Relaxed structures: MgNiPCl

In MgNiPCl, every Mg atom was replaced by Ca, Zn or Cd. Each began in the structure of MgNiPCl, and the atoms and the lattice relaxed within its symmetry.

CdNiPCl (I-4m2), held on the lattice of MgNiPCl, relaxed in PBE (VASP):
{"group": "I-4m2", "cell": {"a": 4.849, "c": 12.189}, "sites": [["Cd", "4e", 0, 0, 0.1979], ["Cl", "2b", 0, 0, 0.5], ["Cl", "2d", 0, 0.5, 0.75], ["Ni", "4f", 0, 0.5, 0.0615], ["P", "2a", 0, 0, 0], ["P", "2c", 0, 0.5, 0.25]]}
